Crystal record: TaTi2RuSi4 (Pmmm)

TaTi2RuSi4 was derived from ZrTi2NiSi4 (Pmm2; itself made from TiSi by substitution) by replacing Ni by Pd, then replacing Zr by Ta, then replacing Pd by Ru.

How was it computed?
VASP relaxed the cell in PBEsol, with PBE PAW potentials (Si, Ti_sv, Ru_pv, Ta_pv), a 450 eV cutoff, Gaussian smearing of 0.1 eV. A copy was also relaxed with the machine-learned potential PET-OMat-S and MS2 (VASP).

Computing times, on virtual CPUs of a shared server
Method | k-points | One run
PBEsol (VASP) | 10×5×8 | 3.1 min on 1 CPU
MS2 (VASP) | 10×5×8 | 2.1 min on 8 CPUs
PET-OMat-S | n/a | under 1 s on 1 CPU
One run is the wall time to compute the 8-atom cell from scratch, at fixed geometry with those k-points, plus any analysis of its bands, orbitals and charges, which differs between methods.

A machine-learned potential finds that this structure, once disturbed, distorts and gains at least 136 meV per atom. The density of states is a broadened average over interpolated bands, and can be 20% or more from the value at the Fermi level itself.

Where are the atoms?
The crystal is orthorhombic (Pmmm). Its primitive cell in JSON:
{"lattice_angstrom": [[3.6769, 0.0, 0.0], [0.0, 7.0115, 0.0], [0.0, 0.0, 4.4051]], "species": ["Si", "Si", "Si", "Si", "Ti", "Ti", "Ru", "Ta"], "fractional": [[0.0, 0.7383, 0.5508], [0.0, 0.2617, 0.5508], [0.5, 0.2621, 0.0508], [0.5, 0.7379, 0.0508], [0.0, 0.5, 0.0508], [0.5, 0.0, 0.5508], [0.5, 0.5, 0.5508], [0.0, 0.0, 0.0508]]}

What does the calculation predict?
Formation energy (eV/atom): PBEsol gives −0.471, PET-OMat-S gives −0.392
Volume per atom (Å³): PBEsol gives 14.20, PET-OMat-S gives 14.67, MS2 gives 14.37
Density of states at E_F (states/eV per atom): PBEsol gives 0.68, MS2 gives 0.54

It has no band gap in PBEsol, and the states at the Fermi level are mainly Ti d and Ru d.

What is known of its stability?
At 0 K, PET-OMat-S finds it unstable, with imaginary vibration at the zone centre (down to 149i cm⁻¹).